Relaxed structures: Si3CGe2

Films of Si3CGe2 with (11-20) faces were cut to different thicknesses. Each has the bulk's composition, and bare surfaces. Indices refer to the conventional cell of the ordered crystal (P3m1). The in-plane lattice was held at the bulk's, and all atoms relaxed.

Si3CGe2 (P3m1), relaxed in r2SCAN (VASP):
{"group": "P3m1", "cell": {"a": 3.655, "c": 9.059}, "sites": [["C", "1a", 0, 0, 0.9106], ["Ge", "1b", "1/3", "2/3", 0.2342], ["Ge", "1c", "2/3", "1/3", 0.5971], ["Si", "1a", 0, 0, 0.7005], ["Si", "1b", "1/3", "2/3", 0.9719], ["Si", "1c", "2/3", "1/3", 0.3356]]}

The (11-20) surface of Si3CGe2 (P3m1), 3.6 Å film, relaxed in r2SCAN (VASP):
12
Lattice="9.0591 0 0 0 6.33 0 0 0 14.8217" pbc="T T F"
Ge 3.813 0.674 6.027
Ge 7.001 3.162 6.075
Si 5.947 1.214 7.073
Si 0.028 3.508 7.246
C 0.889 5.126 7.261
Si 2.704 5.306 7.367
Si 2.704 2.141 7.455
Si 0.028 0.343 7.576
C 0.889 1.961 7.561
Si 5.947 4.379 7.748
Ge 7.001 6.327 8.747
Ge 3.813 3.839 8.795

The (11-20) surface of Si3CGe2 (P3m1), 5.5 Å film, relaxed in r2SCAN (VASP):
18
Lattice="9.0591 0 0 0 6.33 0 0 0 16.6433" pbc="T T F"
Ge 3.556 1.3 6.039
Ge 7.022 3.276 5.951
Si 2.687 5.456 6.742
Si 5.874 1.369 6.934
C 0.935 5.045 6.939
Si 0.121 3.349 7.05
Si 2.691 1.798 8.322
C 0.79 1.952 8.322
Si 6.254 3.68 8.322
Ge 3.832 4.012 8.322
Ge 6.926 6.057 8.322
Si 0.265 6.211 8.322
Si 0.121 3.349 9.593
Si 5.874 1.369 9.71
C 0.935 5.045 9.704
Si 2.687 5.456 9.902
Ge 3.556 1.3 10.604
Ge 7.022 3.276 10.692

The (11-20) surface of Si3CGe2 (P3m1), 7.3 Å film, relaxed in r2SCAN (VASP):
24
Lattice="9.0591 0 0 0 6.33 0 0 0 18.465" pbc="T T F"
Ge 3.487 1.249 5.923
Ge 7.099 3.313 5.891
Si 5.888 1.372 6.652
Si 2.654 5.484 6.83
Si 0.144 3.357 7.198
C 0.927 5.055 7.171
Si 6.141 3.964 8.086
Si 2.747 1.905 8.2
C 0.826 2.003 8.34
Ge 3.759 4.042 8.284
Ge 6.876 6.263 8.275
Si 0.219 6.302 8.353
Si 0.219 3.137 10.112
C 0.826 5.168 10.125
Ge 3.759 0.877 10.181
Ge 6.876 3.098 10.19
Si 2.747 5.07 10.265
Si 6.141 0.799 10.379
Si 0.144 0.192 11.267
C 0.927 1.89 11.294
Si 2.654 2.319 11.635
Si 5.888 4.537 11.813
Ge 3.487 4.414 12.542
Ge 7.099 0.148 12.574
